Relaxed structures: Mo6RuNi

A uniaxial stress strained Mo6RuNi along [001]. Positive strain is tensile. The atoms and the rest of the lattice relaxed, so that the only stress is the imposed one.

Mo6RuNi (Pm-3), -1.5% uniaxial strain along [001], relaxed in PBEsol (VASP):
{"group": "Pmmm", "cell": {"a": 4.815, "b": 4.907, "c": 4.907}, "sites": [["Mo", "2j", 0.2493, 0, 0.5], ["Mo", "2o", 0.5, 0.2496, 0], ["Mo", "2r", 0, 0.5, 0.2489], ["Ni", "1a", 0, 0, 0], ["Ru", "1h", 0.5, 0.5, 0.5]]}

Mo6RuNi (Pm-3), -3% uniaxial strain along [001], relaxed in PBEsol (VASP):
{"group": "Pmmm", "cell": {"a": 4.741, "b": 4.924, "c": 4.93}, "sites": [["Mo", "2j", 0.2492, 0, 0.5], ["Mo", "2o", 0.5, 0.2499, 0], ["Mo", "2r", 0, 0.5, 0.2484], ["Ni", "1a", 0, 0, 0], ["Ru", "1h", 0.5, 0.5, 0.5]]}

Mo6RuNi (Pm-3), -4.5% uniaxial strain along [001], relaxed in PBEsol (VASP):
{"group": "Pmmm", "cell": {"a": 4.668, "b": 4.941, "c": 4.955}, "sites": [["Mo", "2j", 0.2492, 0, 0.5], ["Mo", "2o", 0.5, 0.2502, 0], ["Mo", "2r", 0, 0.5, 0.2479], ["Ni", "1a", 0, 0, 0], ["Ru", "1h", 0.5, 0.5, 0.5]]}

Mo6RuNi (Pm-3), -4.5% uniaxial strain along [001], other dimensions held, relaxed in PBEsol (VASP):
{"group": "Pmmm", "cell": {"a": 4.668, "b": 4.888, "c": 4.888}, "sites": [["Mo", "2k", 0.249, 0.5, 0], ["Mo", "2n", 0, 0.248, 0.5], ["Mo", "2s", 0.5, 0, 0.2497], ["Ni", "1a", 0, 0, 0], ["Ru", "1h", 0.5, 0.5, 0.5]]}
